SrN3Br (P21/m)

This crystal was derived from BaN3Cl (P21/m) by replacing Ba by Sr, then replacing Cl by Br.

We optimised the atoms and lattice with plane-wave r2SCAN in our DFT code, keeping the symmetry. We then ran the hybrid HSE06 (our DFT code) on the result. For comparison we relaxed it with PBEsol (our DFT code).

Computing times, on virtual CPUs of a shared AMD EPYC server
Method | k-points | One run
r2SCAN (our DFT code) | 5×6×4 | 37 s on 1 CPU
PBEsol (our DFT code) | 5×6×4 | 22 s on 1 CPU
r2SCAN+D3(BJ) (our DFT code) | 5×6×4 | 20 s on 1 CPU
DD-r2SCANH (our DFT code) | 3×4×2 | 53 s on 1 CPU
HSE06 (our DFT code) | 3×4×2 | 40 s on 1 CPU
HSE06+BSE (VASP) | 4×5×3 | not given
One run is the wall time to compute the 10-atom cell from scratch, at fixed geometry with those k-points, plus any analysis of its bands, orbitals and charges, which differs between methods. One run of DD-r2SCANH (our DFT code) leaves out the run for its permittivity. Semilocal runs correct the energies, forces and stresses of HSE06 (our DFT code) for a coarse k-mesh, and a single run's time leaves them out. The time of a method with +BSE in its name includes its semilocal bands and screening, but not the run whose gap it borrows.

The formation energy's elemental references include the Br2 molecule. The HSE06 k-mesh is coarse, which can put its gap about 0.05 eV off.

The crystal is monoclinic (P21/m). Its primitive cell in JSON:
{"lattice_angstrom": [[5.5162, 0.0, 0.0306], [0.0, 4.3328, 0.0], [-1.5157, 0.0, 7.6356]], "species": ["N", "N", "N", "N", "N", "N", "Br", "Br", "Sr", "Sr"], "fractional": [[0.1368, 0.75, 0.8863], [0.8632, 0.25, 0.1137], [0.3464, 0.75, 0.8719], [0.6536, 0.25, 0.1281], [0.5529, 0.75, 0.8587], [0.4471, 0.25, 0.1413], [0.7363, 0.75, 0.4457], [0.2637, 0.25, 0.5543], [0.1799, 0.75, 0.2507], [0.8201, 0.25, 0.7493]]}

Method | Band gap (eV) | Formation energy (eV/atom) | Volume per atom (Å³) | Mean static permittivity
r2SCAN | 4.40 | −0.924 | 18.27 | 8.7
HSE06 | 5.20 | n/a | n/a | n/a
PBEsol | 3.75 | −0.876 | 17.67 | 9.0

In r2SCAN the gap is nearly direct; the valence edge is mainly Br p; the conduction edge is mainly N p and Sr d. Local-orbital vdW-DF-cx in the program SIESTA disagrees on the formation energy, giving −1.203 eV/atom. The hybrid DD-r2SCANH in our DFT code disagrees on the band gap, giving 6.62 eV. Excitons were added by the Bethe-Salpeter equation (HSE06+BSE, in VASP), on PBEsol bands moved rigidly to the gap of HSE06. In tests, such excitons' binding energies lay up to 35% above those of published calculations. The ions are held still. In a polar crystal their screening weakens the real binding, at times severalfold if it is well under 1 eV. The equation's k-mesh and limited bands can put its refractive index 5% off, or 10% near the absorption edge. HSE06's gap is often 1 to 3 eV too narrow in a wide-gap crystal, and about 1 eV in a thin film, which puts the excitons too low by as much, and an index up to 15% too high. In HSE06+BSE, the lowest direct exciton's binding energy is 2.11 eV and the mean refractive index at 589 nm is 2.00. The binding energy counts from the smallest direct gap, and that exciton is dark or weak.

At 0 K, r2SCAN finds no imaginary vibration at the zone centre.